Relaxed structures: Ca4AuSnN2

Films of Ca4AuSnN2 with (010) faces were cut to different thicknesses. Each has the bulk's composition, and bare surfaces. Indices refer to the conventional cell of the ordered crystal (Amm2). The in-plane lattice was held at the bulk's, and all atoms relaxed.

Ca4AuSnN2 (Amm2), relaxed in PBEsol:
{"group": "Amm2", "cell": {"a": 4.891, "b": 3.497, "c": 19.04}, "sites": [["Au", "2a", 0, 0, 0.1871], ["Ca", "2a", 0, 0, 0.0003], ["Ca", "2a", 0, 0, 0.8315], ["Ca", "2b", 0.5, 0, 0.4338], ["Ca", "2b", 0.5, 0, 0.6036], ["N", "2a", 0, 0, 0.4149], ["N", "2b", 0.5, 0, 0.0206], ["Sn", "2b", 0.5, 0, 0.2504]]}

The (010) surface of Ca4AuSnN2 (Amm2), 3.5 Å film, relaxed in r2SCAN (doubtful: the cells may differ in a second way, such as a distortion that only some of them made, so their differences needn't come from the stated change):
16
Lattice="19.1834 0 0 0 4.9353 0 0 0 14.7498" pbc="T T F"
Ca 17.305 2.468 4.475
Au 15.566 0 5.583
Ca 12.575 0 5.804
N 18.735 2.468 5.999
Sn 14.728 2.468 6.187
Ca 18.659 0 6.716
Ca 1.675 2.468 6.708
N 1.618 0 7.355
N 11.21 0 7.395
Ca 9.067 0 8.034
Ca 11.267 2.468 8.042
Sn 5.136 2.468 8.563
N 9.143 2.468 8.75
Ca 2.983 0 8.946
Au 5.974 0 9.167
Ca 7.714 2.468 10.275

The (010) surface of Ca4AuSnN2 (Amm2), 3.5 Å film, relaxed in PBEsol (doubtful: the cells may differ in a second way, such as a distortion that only some of them made, so their differences needn't come from the stated change):
16
Lattice="19.0393 0 0 0 4.8906 0 0 0 14.7498" pbc="T T F"
Ca 17.101 2.445 4.624
Au 15.474 0 5.816
Ca 12.532 0 5.877
N 18.546 2.445 6.123
Sn 14.668 2.445 6.529
Ca 1.662 2.445 6.679
Ca 18.496 0 6.826
N 1.624 0 7.318
N 11.143 0 7.432
Ca 8.976 0 7.924
Ca 11.182 2.445 8.071
Sn 5.148 2.445 8.221
N 9.027 2.445 8.627
Ca 3.013 0 8.873
Au 5.954 0 8.934
Ca 7.581 2.445 10.126

The (010) surface of Ca4AuSnN2 (Amm2), 5.2 Å film, relaxed in r2SCAN:
24
Lattice="19.1834 0 0 0 4.9353 0 0 0 16.4997" pbc="T T F"
Ca 9.271 0 6.365
Ca 1.492 2.468 6.416
Sn 4.881 2.468 6.639
N 9.259 2.468 6.617
N 1.573 0 6.651
Ca 12.82 0 6.689
Ca 17.161 2.468 6.725
Au 6.019 0 6.798
Ca 3.209 0 8.25
N 11.271 0 8.25
Au 15.686 0 8.25
Ca 19.135 0 8.25
Ca 7.677 2.468 8.25
Ca 10.859 2.468 8.25
Sn 14.306 2.468 8.25
N 18.754 2.468 8.25
Au 6.019 0 9.702
N 1.573 0 9.849
Ca 12.82 0 9.811
Ca 17.161 2.468 9.775
Sn 4.881 2.468 9.861
N 9.259 2.468 9.883
Ca 9.271 0 10.135
Ca 1.492 2.468 10.084

The (010) surface of Ca4AuSnN2 (Amm2), 5.2 Å film, relaxed in PBEsol:
24
Lattice="19.0393 0 0 0 4.8906 0 0 0 16.4997" pbc="T T F"
Ca 9.208 0 6.394
Ca 1.472 2.445 6.446
Sn 4.839 2.445 6.634
N 9.194 2.445 6.641
N 1.559 0 6.675
Ca 12.732 0 6.691
Ca 17.022 2.445 6.728
Au 5.987 0 6.827
Ca 3.194 0 8.25
N 11.196 0 8.25
Au 15.56 0 8.25
Ca 18.976 0 8.25
Ca 7.612 2.445 8.25
Ca 10.793 2.445 8.25
Sn 14.193 2.445 8.25
N 18.604 2.445 8.25
Au 5.987 0 9.673
N 1.559 0 9.825
Ca 12.732 0 9.809
Ca 17.022 2.445 9.771
Sn 4.839 2.445 9.865
N 9.194 2.445 9.859
Ca 9.208 0 10.106
Ca 1.472 2.445 10.054

The (010) surface of Ca4AuSnN2 (Amm2), 7.0 Å film, relaxed in r2SCAN:
32
Lattice="19.1834 0 0 0 4.9353 0 0 0 18.2495" pbc="T T F"
Ca 1.348 2.468 6.3
Ca 9.471 0 6.431
N 1.463 0 6.57
N 9.333 2.468 6.696
Sn 4.854 2.468 6.781
Ca 17.033 2.468 6.795
Ca 12.969 0 6.855
Au 6.03 0 7.015
Ca 3.102 0 8.054
N 18.787 2.468 8.053
N 11.245 0 8.166
Ca 19.099 0 8.18
Ca 7.711 2.468 8.198
Au 15.688 0 8.294
Ca 10.9 2.468 8.295
Sn 14.321 2.468 8.406
Sn 4.73 2.468 9.844
Au 6.097 0 9.956
Ca 1.308 2.468 9.954
N 1.654 0 10.083
Ca 9.507 0 10.069
Ca 17.302 2.468 10.052
Ca 12.694 0 10.196
N 9.196 2.468 10.196
Au 15.622 0 11.235
Ca 3.377 0 11.394
Ca 7.442 2.468 11.455
Sn 14.445 2.468 11.468
N 18.924 2.468 11.553
N 11.055 0 11.68
Ca 19.063 0 11.818
Ca 10.94 2.468 11.949

The (010) surface of Ca4AuSnN2 (Amm2), 7.0 Å film, relaxed in PBEsol:
32
Lattice="19.0393 0 0 0 4.8906 0 0 0 18.2495" pbc="T T F"
Ca 1.335 2.445 6.331
Ca 9.39 0 6.467
N 1.46 0 6.604
N 9.264 2.445 6.732
Sn 4.81 2.445 6.786
Ca 16.887 2.445 6.806
Ca 12.875 0 6.853
Au 6.014 0 7.075
N 18.645 2.445 8.045
Ca 3.085 0 8.089
N 11.167 0 8.164
Ca 18.942 0 8.188
Ca 7.652 2.445 8.231
Au 15.58 0 8.318
Ca 10.828 2.445 8.313
Sn 14.193 2.445 8.43
Sn 4.673 2.445 9.819
Au 6.06 0 9.932
Ca 1.309 2.445 9.936
Ca 17.171 2.445 10.018
N 1.647 0 10.086
Ca 9.423 0 10.061
Ca 12.605 0 10.16
N 9.125 2.445 10.204
Au 15.533 0 11.175
Ca 3.356 0 11.397
Ca 7.367 2.445 11.444
Sn 14.33 2.445 11.463
N 18.784 2.445 11.517
N 10.98 0 11.645
Ca 18.909 0 11.783
Ca 10.854 2.445 11.919

The (010) surface of Ca4AuSnN2 (Amm2), 8.7 Å film, relaxed in r2SCAN:
40
Lattice="19.1834 0 0 0 4.9353 0 0 0 19.9994" pbc="T T F"
Ca 1.384 2.468 6.331
Ca 9.366 0 6.35
N 1.52 0 6.583
N 9.23 2.468 6.613
Ca 12.997 0 6.745
Ca 17.027 2.468 6.78
Sn 4.84 2.468 6.93
Au 6.012 0 7.198
N 11.274 0 8.079
Ca 19.1 0 8.143
Ca 10.906 2.468 8.115
N 18.741 2.468 8.143
Ca 3.08 0 8.199
Au 15.665 0 8.201
Ca 7.754 2.468 8.306
Sn 14.33 2.468 8.47
N 1.543 0 10
Au 6.295 0 10
Ca 9.613 0 10
Ca 12.697 0 10
Ca 1.211 2.468 10
Sn 4.733 2.468 10
N 9.413 2.468 10
Ca 17.247 2.468 10
Sn 14.33 2.468 11.53
Ca 7.754 2.468 11.693
Ca 3.08 0 11.801
Au 15.665 0 11.799
N 11.274 0 11.92
Ca 19.1 0 11.856
Ca 10.906 2.468 11.884
N 18.741 2.468 11.856
Au 6.012 0 12.801
Sn 4.84 2.468 13.069
Ca 17.027 2.468 13.219
Ca 12.997 0 13.254
N 1.52 0 13.416
N 9.23 2.468 13.387
Ca 9.366 0 13.649
Ca 1.384 2.468 13.668

The (010) surface of Ca4AuSnN2 (Amm2), 8.7 Å film, relaxed in PBEsol:
40
Lattice="19.0393 0 0 0 4.8906 0 0 0 19.9994" pbc="T T F"
Ca 9.282 0 6.386
Ca 1.356 2.445 6.374
N 1.512 0 6.625
N 9.153 2.445 6.651
Ca 12.916 0 6.771
Ca 16.873 2.445 6.848
Sn 4.809 2.445 6.939
Au 5.999 0 7.248
N 11.194 0 8.081
Ca 10.832 2.445 8.124
N 18.609 2.445 8.141
Ca 3.071 0 8.223
Ca 18.952 0 8.179
Ca 7.692 2.445 8.338
Au 15.566 0 8.449
Sn 14.193 2.445 8.5
N 1.535 0 10
Au 6.234 0 10
Ca 9.52 0 10
Ca 12.571 0 10
Ca 1.231 2.445 10
Sn 4.669 2.445 10
N 9.362 2.445 10
Ca 17.136 2.445 10
Sn 14.193 2.445 11.5
Au 15.566 0 11.55
Ca 7.692 2.445 11.662
Ca 3.071 0 11.777
Ca 18.952 0 11.821
N 11.194 0 11.919
Ca 10.832 2.445 11.875
N 18.609 2.445 11.858
Au 5.999 0 12.751
Sn 4.809 2.445 13.06
Ca 12.916 0 13.228
Ca 16.873 2.445 13.151
N 9.153 2.445 13.349
N 1.512 0 13.375
Ca 9.282 0 13.613
Ca 1.356 2.445 13.625
